Relaxed structures: WSeTe

In WSeTe, one Te atom in 8 was replaced by As or I. All runs used one cell of 24 atoms, in which the atoms and the lattice relaxed.

WSeTe (P63mc), relaxed in PBE+D3(BJ) (VASP):
{"group": "P6_3mc", "cell": {"a": 3.388, "c": 13.235}, "sites": [["Se", "2b", "1/3", "2/3", 0.3797], ["Te", "2b", "1/3", "2/3", 0.1138], ["W", "2b", "1/3", "2/3", 0.7564]]}

As substituting for Te in WSeTe (P63mc), 1 in 8, relaxed in PBE+D3(BJ) (VASP):
{"group": "P3m1", "cell": {"a": 6.762, "c": 13.064}, "sites": [["As", "1a", 0, 0, 0.8779], ["Se", "1a", 0, 0, 0.6166], ["Se", "1c", "2/3", "1/3", 0.1182], ["Se", "3d", 0.0007, 0.5003, 0.6224], ["Se", "3d", 0.1657, 0.3314, 0.1173], ["Te", "1c", "2/3", "1/3", 0.3869], ["Te", "3d", 0.0014, 0.5007, 0.8888], ["Te", "3d", 0.167, 0.334, 0.3873], ["W", "1a", 0, 0, 0.2429], ["W", "1c", "2/3", "1/3", 0.7457], ["W", "3d", 0.0009, 0.5004, 0.242], ["W", "3d", 0.1613, 0.3227, 0.7461]]}

I substituting for Te in WSeTe (P63mc), 1 in 8, relaxed in PBE+D3(BJ) (VASP) (doubtful):
{"group": "P3m1", "cell": {"a": 6.762, "c": 13.236}, "sites": [["I", "1a", 0, 0, 0.8911], ["Se", "1a", 0, 0, 0.6203], ["Se", "1c", "2/3", "1/3", 0.1192], ["Se", "3d", 0.002, 0.501, 0.6198], ["Se", "3d", 0.1667, 0.3334, 0.1193], ["Te", "1c", "2/3", "1/3", 0.3858], ["Te", "3d", 0.1667, 0.3334, 0.3858], ["Te", "3d", 0.5004, 0.0008, 0.8878], ["W", "1a", 0, 0, 0.2428], ["W", "1c", "2/3", "1/3", 0.7436], ["W", "3d", 0.1672, 0.3343, 0.7435], ["W", "3d", 0.5001, 0.0001, 0.2428]]}
